Relaxed structures: Na2TiTeO6

In Na2TiTeO6, a fraction x of the Na atoms was replaced by Li. Every composition used one cell of 10 atoms with 2 of these sites, and the atoms and the lattice relaxed.

Na2TiTeO6 (R3), relaxed in HSE06 (VASP):
{"group": "R3", "cell": {"a": 5.212, "c": 15.852}, "sites": [["Na", "3a", 0, 0, 0.0007], ["Na", "3a", 0, 0, 0.2803], ["O", "9b", 0.0033, 0.3934, 0.0689], ["O", "9b", 0.0613, 0.7118, 0.539], ["Te", "3a", 0, 0, 0.7982], ["Ti", "3a", 0, 0, 0.481]]}

Na2TiTeO6 (R3), relaxed in PBEsol (Quantum ESPRESSO):
{"group": "R3", "cell": {"a": 5.241, "c": 15.771}, "sites": [["Na", "3a", 0, 0, 0.72], ["Na", "3a", 0, 0, 0.9992], ["O", "9b", 0.0132, 0.6201, 0.7928], ["O", "9b", 0.0631, 0.3427, 0.266], ["Te", "3a", 0, 0, 0.2029], ["Ti", "3a", 0, 0, 0.5175]]}

NaLiTiTeO6 (R3), relaxed in PBEsol (Quantum ESPRESSO):
{"group": "R3", "cell": {"a": 5.188, "c": 15.307}, "sites": [["Li", "3a", 0, 0, 0.98], ["Na", "3a", 0, 0, 0.721], ["O", "9b", 0.0125, 0.6193, 0.794], ["O", "9b", 0.0368, 0.3397, 0.2696], ["Te", "3a", 0, 0, 0.2061], ["Ti", "3a", 0, 0, 0.5183]]}

NaLiTiTeO6 (R3), relaxed in r2SCAN (VASP):
{"group": "R3", "cell": {"a": 5.174, "c": 15.055}, "sites": [["Li", "3a", 0, 0, 0.0134], ["Na", "3a", 0, 0, 0.2798], ["O", "9b", 0.0019, 0.3678, 0.0639], ["O", "9b", 0.062, 0.7117, 0.5408], ["Te", "3a", 0, 0, 0.7945], ["Ti", "3a", 0, 0, 0.4823]]}

Li2TiTeO6 (R3), relaxed in HSE06 (VASP):
{"group": "R3", "cell": {"a": 5.095, "c": 14.279}, "sites": [["Li", "3a", 0, 0, 0.7228], ["Li", "3a", 0, 0, 0.992], ["O", "9b", 0.0201, 0.6419, 0.7888], ["O", "9b", 0.0434, 0.341, 0.2717], ["Te", "3a", 0, 0, 0.2053], ["Ti", "3a", 0, 0, 0.5146]]}

Li2TiTeO6 (R3), relaxed in PBEsol (Quantum ESPRESSO):
{"group": "R3", "cell": {"a": 5.117, "c": 14.196}, "sites": [["Li", "3a", 0, 0, 0.7206], ["Li", "3a", 0, 0, 0.994], ["O", "9b", 0.0179, 0.6415, 0.7871], ["O", "9b", 0.0458, 0.3481, 0.2735], ["Te", "3a", 0, 0, 0.2071], ["Ti", "3a", 0, 0, 0.5125]]}

Li2TiTeO6 (R3), relaxed in r2SCAN (VASP):
{"group": "R3", "cell": {"a": 5.105, "c": 14.14}, "sites": [["Li", "3a", 0, 0, 0.7203], ["Li", "3a", 0, 0, 0.9943], ["O", "9b", 0.0215, 0.6445, 0.7875], ["O", "9b", 0.0435, 0.3427, 0.2731], ["Te", "3a", 0, 0, 0.2062], ["Ti", "3a", 0, 0, 0.5132]]}
